Relaxed structures: Cu7Zn

In Cu7Zn, one Zn atom in 4 was replaced by Ga or Au. All runs used one cell of 32 atoms, in which the atoms and the lattice relaxed.

Cu7Zn (Fm-3m), relaxed in r2SCAN+SOC:
{"group": "Fm-3m", "cell": {"a": 7.2}, "sites": [["Cu", "4a", 0, 0, 0], ["Cu", "24d", 0, 0.25, 0.25], ["Zn", "4b", 0, 0, 0.5]]}

Ga substituting for Zn in Cu7Zn (Fm-3m), 1 in 4, relaxed in r2SCAN:
{"group": "Pm-3m", "cell": {"a": 7.208}, "sites": [["Cu", "1a", 0, 0, 0], ["Cu", "3c", 0, 0.5, 0.5], ["Cu", "12i", 0, 0.2498, 0.2498], ["Cu", "12j", 0.2495, 0.2495, 0.5], ["Ga", "1b", 0.5, 0.5, 0.5], ["Zn", "3d", 0, 0, 0.5]]}

Ga substituting for Zn in Cu7Zn (Fm-3m), 1 in 4, relaxed in PBEsol:
{"group": "Pm-3m", "cell": {"a": 7.182}, "sites": [["Cu", "1a", 0, 0, 0], ["Cu", "3c", 0, 0.5, 0.5], ["Cu", "12i", 0, 0.2498, 0.2498], ["Cu", "12j", 0.2495, 0.2495, 0.5], ["Ga", "1b", 0.5, 0.5, 0.5], ["Zn", "3d", 0, 0, 0.5]]}

Ga substituting for Zn in Cu7Zn (Fm-3m), 1 in 4, relaxed in r2SCAN+SOC:
{"group": "Pm-3m", "cell": {"a": 7.207}, "sites": [["Cu", "1a", 0, 0, 0], ["Cu", "3c", 0, 0.5, 0.5], ["Cu", "12i", 0, 0.2498, 0.2498], ["Cu", "12j", 0.2495, 0.2495, 0.5], ["Ga", "1b", 0.5, 0.5, 0.5], ["Zn", "3d", 0, 0, 0.5]]}

Au substituting for Zn in Cu7Zn (Fm-3m), 1 in 4, relaxed in r2SCAN:
{"group": "Pm-3m", "cell": {"a": 7.232}, "sites": [["Au", "1b", 0.5, 0.5, 0.5], ["Cu", "1a", 0, 0, 0], ["Cu", "3c", 0, 0.5, 0.5], ["Cu", "12i", 0, 0.2493, 0.2493], ["Cu", "12j", 0.2452, 0.2452, 0.5], ["Zn", "3d", 0, 0, 0.5]]}

Au substituting for Zn in Cu7Zn (Fm-3m), 1 in 4, relaxed in PBEsol:
{"group": "Pm-3m", "cell": {"a": 7.204}, "sites": [["Au", "1b", 0.5, 0.5, 0.5], ["Cu", "1a", 0, 0, 0], ["Cu", "3c", 0, 0.5, 0.5], ["Cu", "12i", 0, 0.2493, 0.2493], ["Cu", "12j", 0.2454, 0.2454, 0.5], ["Zn", "3d", 0, 0, 0.5]]}

Au substituting for Zn in Cu7Zn (Fm-3m), 1 in 4, relaxed in r2SCAN+SOC:
{"group": "Pm-3m", "cell": {"a": 7.231}, "sites": [["Au", "1b", 0.5, 0.5, 0.5], ["Cu", "1a", 0, 0, 0], ["Cu", "3c", 0, 0.5, 0.5], ["Cu", "12i", 0, 0.2494, 0.2494], ["Cu", "12j", 0.2454, 0.2454, 0.5], ["Zn", "3d", 0, 0, 0.5]]}
